Relaxed structures: Ta3NbCo8

In Ta3NbCo8, one Co atom in 24 (site 3 of 4) was replaced by Fe, Cu or Ir. All runs used one cell of 36 atoms, in which the atoms and the lattice relaxed.

Ta3NbCo8 (P3m1), spin-polarized, relaxed in PBEsol:
{"group": "P3m1", "cell": {"a": 4.7, "c": 7.662}, "sites": [["Co", "1a", 0, 0, 0.4994], ["Co", "1a", 0, 0, 0.9997], ["Co", "3d", 0.1679, 0.3358, 0.2505], ["Co", "3d", 0.3353, 0.1677, 0.7493], ["Nb", "1c", "2/3", "1/3", 0.066], ["Ta", "1b", "1/3", "2/3", 0.5662], ["Ta", "1b", "1/3", "2/3", 0.935], ["Ta", "1c", "2/3", "1/3", 0.4342]]}

Fe substituting for Co (site 3 of 4) in Ta3NbCo8 (P3m1), 1 in 24, spin-polarized, relaxed in PBEsol:
{"group": "P31m", "cell": {"a": 8.151, "c": 7.651}, "sites": [["Co", "1a", 0, 0, 0.9996], ["Co", "2b", "1/3", "2/3", 0.4995], ["Co", "2b", "1/3", "2/3", 0.9997], ["Co", "3c", 0, 0.1677, 0.7471], ["Co", "3c", 0, 0.8322, 0.2522], ["Co", "6d", 0.1653, 0.6669, 0.2505], ["Co", "6d", 0.1655, 0.4986, 0.7496], ["Fe", "1a", 0, 0, 0.4994], ["Nb", "3c", 0, 0.3342, 0.0659], ["Ta", "3c", 0, 0.3342, 0.4344], ["Ta", "3c", 0, 0.6648, 0.5659], ["Ta", "3c", 0, 0.6678, 0.9353]]}

Fe substituting for Co (site 3 of 4) in Ta3NbCo8 (P3m1), 1 in 24, spin-polarized, relaxed in r2SCAN (doubtful):
{"group": "P31m", "cell": {"a": 8.321, "c": 7.75}, "sites": [["Co", "1a", 0, 0, 0.0024], ["Co", "2b", "1/3", "2/3", 0.0035], ["Co", "2b", "1/3", "2/3", 0.5029], ["Co", "3c", 0, 0.1714, 0.7476], ["Co", "3c", 0, 0.8291, 0.251], ["Co", "6d", 0.1636, 0.667, 0.2512], ["Co", "6d", 0.1644, 0.4973, 0.7488], ["Fe", "1a", 0, 0, 0.5029], ["Nb", "3c", 0, 0.3341, 0.0545], ["Ta", "3c", 0, 0.3347, 0.4392], ["Ta", "3c", 0, 0.6646, 0.5588], ["Ta", "3c", 0, 0.6671, 0.943]]}

Cu substituting for Co (site 3 of 4) in Ta3NbCo8 (P3m1), 1 in 24, spin-polarized, relaxed in PBEsol:
{"group": "P31m", "cell": {"a": 8.162, "c": 7.649}, "sites": [["Co", "1a", 0, 0, 0], ["Co", "2b", "1/3", "2/3", 0.4993], ["Co", "2b", "1/3", "2/3", 0.9995], ["Co", "3c", 0, 0.1688, 0.7531], ["Co", "3c", 0, 0.8308, 0.2476], ["Co", "6d", 0.1654, 0.6663, 0.2509], ["Co", "6d", 0.1656, 0.4993, 0.7486], ["Cu", "1a", 0, 0, 0.5], ["Nb", "3c", 0, 0.3341, 0.0622], ["Ta", "3c", 0, 0.3356, 0.433], ["Ta", "3c", 0, 0.6647, 0.567], ["Ta", "3c", 0, 0.6658, 0.9387]]}

Cu substituting for Co (site 3 of 4) in Ta3NbCo8 (P3m1), 1 in 24, spin-polarized, relaxed in r2SCAN (doubtful):
{"group": "P31m", "cell": {"a": 8.266, "c": 7.896}, "sites": [["Co", "1a", 0, 0, 0.0004], ["Co", "2b", "1/3", "2/3", 0.0001], ["Co", "2b", "1/3", "2/3", 0.4999], ["Co", "3c", 0, 0.1706, 0.2503], ["Co", "3c", 0, 0.8293, 0.7508], ["Co", "6d", 0.1627, 0.6646, 0.749], ["Co", "6d", 0.163, 0.4982, 0.2505], ["Cu", "1a", 0, 0, 0.5004], ["Nb", "3c", 0, 0.3323, 0.9397], ["Ta", "3c", 0, 0.3338, 0.5631], ["Ta", "3c", 0, 0.6668, 0.0604], ["Ta", "3c", 0, 0.6673, 0.4364]]}

Ir substituting for Co (site 3 of 4) in Ta3NbCo8 (P3m1), 1 in 24, spin-polarized, relaxed in PBEsol:
{"group": "P31m", "cell": {"a": 8.155, "c": 7.722}, "sites": [["Co", "1a", 0, 0, 0.0005], ["Co", "2b", "1/3", "2/3", 0.0003], ["Co", "2b", "1/3", "2/3", 0.5005], ["Co", "3c", 0, 0.1706, 0.2416], ["Co", "3c", 0, 0.8293, 0.7589], ["Co", "6d", 0.1656, 0.6658, 0.7492], ["Co", "6d", 0.1657, 0.5001, 0.2509], ["Ir", "1a", 0, 0, 0.5006], ["Nb", "3c", 0, 0.3342, 0.9316], ["Ta", "3c", 0, 0.3361, 0.5667], ["Ta", "3c", 0, 0.6638, 0.4327], ["Ta", "3c", 0, 0.6656, 0.0673]]}

Ir substituting for Co (site 3 of 4) in Ta3NbCo8 (P3m1), 1 in 24, spin-polarized, relaxed in r2SCAN (doubtful):
{"group": "P31m", "cell": {"a": 8.287, "c": 7.901}, "sites": [["Co", "1a", 0, 0, 0.9998], ["Co", "2b", "1/3", "2/3", 0.499], ["Co", "2b", "1/3", "2/3", 0.9991], ["Co", "3c", 0, 0.1734, 0.2431], ["Co", "3c", 0, 0.8264, 0.7579], ["Co", "6d", 0.1634, 0.4985, 0.2509], ["Co", "6d", 0.1635, 0.6651, 0.7485], ["Ir", "1a", 0, 0, 0.4997], ["Nb", "3c", 0, 0.3351, 0.9394], ["Ta", "3c", 0, 0.3322, 0.5607], ["Ta", "3c", 0, 0.6664, 0.4403], ["Ta", "3c", 0, 0.667, 0.0614]]}
